Relaxed structures: Hf3Ti2Ge3

In Hf3Ti2Ge3, one Ge atom in 12 was replaced by Si or Sn. All runs used one cell of 32 atoms, in which the atoms and the lattice relaxed.

Hf3Ti2Ge3 (P63/mcm), relaxed in vdW-DF2 (VASP):
{"group": "P6_3/mcm", "cell": {"a": 7.98, "c": 5.457}, "sites": [["Ge", "6g", 0, 0.3955, 0.25], ["Hf", "6g", 0, 0.2491, 0.75], ["Ti", "4d", "1/3", "2/3", 0]]}

Si substituting for Ge in Hf3Ti2Ge3 (P63/mcm), 1 in 12, relaxed in r2SCAN (our DFT code):
{"group": "Amm2", "cell": {"a": 10.656, "b": 13.499, "c": 7.801}, "sites": [["Ge", "2b", 0.5, 0, 0.6044], ["Ge", "4c", 0.2491, 0, 0.3964], ["Ge", "4d", 0, 0.1978, 0.1971], ["Ge", "4e", 0.5, 0.198, 0.1982], ["Ge", "8f", 0.2501, 0.1983, 0.8022], ["Hf", "2a", 0, 0, 0.2536], ["Hf", "2b", 0.5, 0, 0.2512], ["Hf", "4c", 0.2476, 0, 0.7486], ["Hf", "4d", 0, 0.124, 0.8725], ["Hf", "4e", 0.5, 0.125, 0.875], ["Hf", "8f", 0.25, 0.125, 0.125], ["Si", "2a", 0, 0, 0.6039], ["Ti", "8f", 0.1243, 0.1657, 0.5005], ["Ti", "8f", 0.3749, 0.1666, 0.5001]]}

Si substituting for Ge in Hf3Ti2Ge3 (P63/mcm), 1 in 12, relaxed in PBEsol (our DFT code):
{"group": "Amm2", "cell": {"a": 10.561, "b": 13.411, "c": 7.75}, "sites": [["Ge", "2b", 0.5, 0, 0.6032], ["Ge", "4c", 0.2491, 0, 0.3976], ["Ge", "4d", 0, 0.1984, 0.1978], ["Ge", "4e", 0.5, 0.1987, 0.1987], ["Ge", "8f", 0.2501, 0.1989, 0.8016], ["Hf", "2a", 0, 0, 0.2521], ["Hf", "2b", 0.5, 0, 0.2499], ["Hf", "4c", 0.2478, 0, 0.75], ["Hf", "4d", 0, 0.1235, 0.8733], ["Hf", "4e", 0.5, 0.1244, 0.8756], ["Hf", "8f", 0.25, 0.1244, 0.1244], ["Si", "2a", 0, 0, 0.6028], ["Ti", "8f", 0.1243, 0.1658, 0.5005], ["Ti", "8f", 0.3749, 0.1666, 0.5001]]}

Si substituting for Ge in Hf3Ti2Ge3 (P63/mcm), 1 in 12, relaxed in vdW-DF2 (VASP):
{"group": "Amm2", "cell": {"a": 10.9, "b": 13.789, "c": 7.973}, "sites": [["Ge", "2b", 0.5, 0, 0.6049], ["Ge", "4c", 0.2495, 0, 0.3957], ["Ge", "4d", 0, 0.1975, 0.1966], ["Ge", "4e", 0.5, 0.1979, 0.198], ["Ge", "8f", 0.2501, 0.1982, 0.8025], ["Hf", "2a", 0, 0, 0.2542], ["Hf", "2b", 0.5, 0, 0.2497], ["Hf", "4c", 0.2465, 0, 0.7494], ["Hf", "4d", 0, 0.1231, 0.8727], ["Hf", "4e", 0.5, 0.1242, 0.8758], ["Hf", "8f", 0.2499, 0.1242, 0.124], ["Si", "2a", 0, 0, 0.6048], ["Ti", "8f", 0.1241, 0.1652, 0.5008], ["Ti", "8f", 0.3749, 0.1666, 0.5002]]}

Si substituting for Ge in Hf3Ti2Ge3 (P63/mcm), 1 in 12, relaxed in HSE06 (our DFT code):
{"group": "Amm2", "cell": {"a": 10.641, "b": 13.508, "c": 7.806}, "sites": [["Ge", "2b", 0.5, 0, 0.6038], ["Ge", "4c", 0.2492, 0, 0.397], ["Ge", "4d", 0, 0.1982, 0.1975], ["Ge", "4e", 0.5, 0.1983, 0.1985], ["Ge", "8f", 0.2501, 0.1986, 0.8019], ["Hf", "2a", 0, 0, 0.2539], ["Hf", "2b", 0.5, 0, 0.2513], ["Hf", "4c", 0.2478, 0, 0.7485], ["Hf", "4d", 0, 0.1242, 0.8725], ["Hf", "4e", 0.5, 0.1251, 0.8749], ["Hf", "8f", 0.2499, 0.1251, 0.1251], ["Si", "2a", 0, 0, 0.6034], ["Ti", "8f", 0.1243, 0.1657, 0.5004], ["Ti", "8f", 0.3749, 0.1666, 0.5001]]}

Sn substituting for Ge in Hf3Ti2Ge3 (P63/mcm), 1 in 12, relaxed in r2SCAN (our DFT code):
{"group": "Amm2", "cell": {"a": 10.705, "b": 13.613, "c": 7.83}, "sites": [["Ge", "2a", 0, 0, 0.6039], ["Ge", "4c", 0.2508, 0, 0.3967], ["Ge", "4d", 0, 0.1977, 0.1978], ["Ge", "4e", 0.5, 0.1982, 0.1998], ["Ge", "8f", 0.249, 0.1972, 0.8019], ["Hf", "2a", 0, 0, 0.2497], ["Hf", "2b", 0.5, 0, 0.2357], ["Hf", "4c", 0.2448, 0, 0.754], ["Hf", "4d", 0, 0.126, 0.8744], ["Hf", "4e", 0.5, 0.1288, 0.8797], ["Hf", "8f", 0.2492, 0.126, 0.1266], ["Sn", "2b", 0.5, 0, 0.5997], ["Ti", "8f", 0.1243, 0.1666, 0.4998], ["Ti", "8f", 0.3727, 0.1704, 0.4983]]}

Sn substituting for Ge in Hf3Ti2Ge3 (P63/mcm), 1 in 12, relaxed in PBEsol (our DFT code):
{"group": "Amm2", "cell": {"a": 10.611, "b": 13.521, "c": 7.777}, "sites": [["Ge", "2a", 0, 0, 0.6026], ["Ge", "4c", 0.2506, 0, 0.3978], ["Ge", "4d", 0, 0.1983, 0.1984], ["Ge", "4e", 0.5, 0.1988, 0.2004], ["Ge", "8f", 0.249, 0.1978, 0.8013], ["Hf", "2a", 0, 0, 0.2483], ["Hf", "2b", 0.5, 0, 0.2344], ["Hf", "4c", 0.2448, 0, 0.7552], ["Hf", "4d", 0, 0.1254, 0.875], ["Hf", "4e", 0.5, 0.1282, 0.8804], ["Hf", "8f", 0.2493, 0.1254, 0.1261], ["Sn", "2b", 0.5, 0, 0.5987], ["Ti", "8f", 0.1243, 0.1666, 0.4998], ["Ti", "8f", 0.3726, 0.1705, 0.4983]]}

Sn substituting for Ge in Hf3Ti2Ge3 (P63/mcm), 1 in 12, relaxed in vdW-DF2 (VASP):
{"group": "Amm2", "cell": {"a": 10.954, "b": 13.922, "c": 8.001}, "sites": [["Ge", "2a", 0, 0, 0.6039], ["Ge", "4c", 0.2505, 0, 0.3963], ["Ge", "4d", 0, 0.1974, 0.1973], ["Ge", "4e", 0.5, 0.1981, 0.2], ["Ge", "8f", 0.249, 0.1969, 0.8021], ["Hf", "2a", 0, 0, 0.2475], ["Hf", "2b", 0.5, 0, 0.2328], ["Hf", "4c", 0.2443, 0, 0.7563], ["Hf", "4d", 0, 0.1254, 0.8748], ["Hf", "4e", 0.5, 0.1283, 0.8808], ["Hf", "8f", 0.2493, 0.1254, 0.1262], ["Sn", "2b", 0.5, 0, 0.5998], ["Ti", "8f", 0.1243, 0.1665, 0.4996], ["Ti", "8f", 0.3726, 0.1706, 0.4983]]}

Sn substituting for Ge in Hf3Ti2Ge3 (P63/mcm), 1 in 12, relaxed in HSE06 (our DFT code):
{"group": "Amm2", "cell": {"a": 10.69, "b": 13.615, "c": 7.838}, "sites": [["Ge", "2a", 0, 0, 0.6033], ["Ge", "4c", 0.2507, 0, 0.3971], ["Ge", "4d", 0, 0.1981, 0.198], ["Ge", "4e", 0.5, 0.1984, 0.2001], ["Ge", "8f", 0.2491, 0.1976, 0.8015], ["Hf", "2a", 0, 0, 0.2501], ["Hf", "2b", 0.5, 0, 0.2372], ["Hf", "4c", 0.245, 0, 0.7533], ["Hf", "4d", 0, 0.1261, 0.8742], ["Hf", "4e", 0.5, 0.1288, 0.8797], ["Hf", "8f", 0.2492, 0.1261, 0.1266], ["Sn", "2b", 0.5, 0, 0.5997], ["Ti", "8f", 0.1244, 0.1666, 0.4997], ["Ti", "8f", 0.3729, 0.1703, 0.4984]]}
